Computed properties of CdMgPtSb (F-43m)

CdMgPtSb was derived from LiMgPtSb (F-43m) by replacing Li by Cd.

The geometry is from r2SCAN (our DFT code, 500 eV cutoff) under symmetry constraints. Values from the hybrid HSE06 (our DFT code), PBEsol (our DFT code) and r2SCAN+SOC (our DFT code) follow a separate relaxation.

Computing times, on virtual CPUs of a shared AMD EPYC server
Method | k-points | One run
r2SCAN (our DFT code) | 10×10×10 | 39 s on 1 CPU
r2SCAN (GPAW) | 10×10×10 | not given
PBEsol (our DFT code) | 10×10×10 | 28 s on 1 CPU
r2SCAN+SOC (our DFT code) | 10×10×10 | 77 s on 1 CPU
N12-SX (VASP) | 8×8×8 | not given
HSE06 (our DFT code) | 8×8×8 | 57 s on 4 CPUs
One run is the wall time to compute the 4-atom cell from scratch, at fixed geometry with those k-points, plus any analysis of its bands, orbitals and charges, which differs between methods. N12-SX (VASP) takes its exact exchange from every second k-point along each axis.

A machine-learned potential finds that this structure, once disturbed, distorts and gains at least 276 meV per atom. The Fermi velocity is from interpolated bands, which at times puts it 10 to 20% too low. HSE06 tends to make a metal's bands too wide and its moments too large, so a GGA is often nearer to measurement. The density of states is a broadened average over interpolated bands, and can be 20% or more from the value at the Fermi level itself.

Property | r2SCAN | HSE06 | PBEsol | r2SCAN+SOC
Formation energy (eV/atom) | −0.109 | −0.188 | −0.137 | −0.082
Volume per atom (Å³) | 19.78 | 19.83 | 19.41 | 19.75
Density of states at E_F (states/eV per atom) | 0.51 | 0.50 | 0.52 | 0.53
Highest phonon at Γ (cm⁻¹) | n/a | 185 | 192 | n/a
Mean Fermi velocity (10⁵ m/s) | 7.1 | 7.8 | 6.8 | 6.4

It has no band gap in r2SCAN. It has none in N12-SX or HSE06 either.

At 0 K, PBEsol finds it unstable against strain, though N12 in the program VASP finds no imaginary vibration at the zone centre.

The crystal is cubic (F-43m). Its primitive cell in fractional coordinates:
a, b, c = 4.819, 4.819, 4.819 Å; α, β, γ = 60°, 60°, 60°
Cd 0 0 0
Mg 0.75 0.75 0.75
Sb 0.25 0.25 0.25
Pt 0.5 0.5 0.5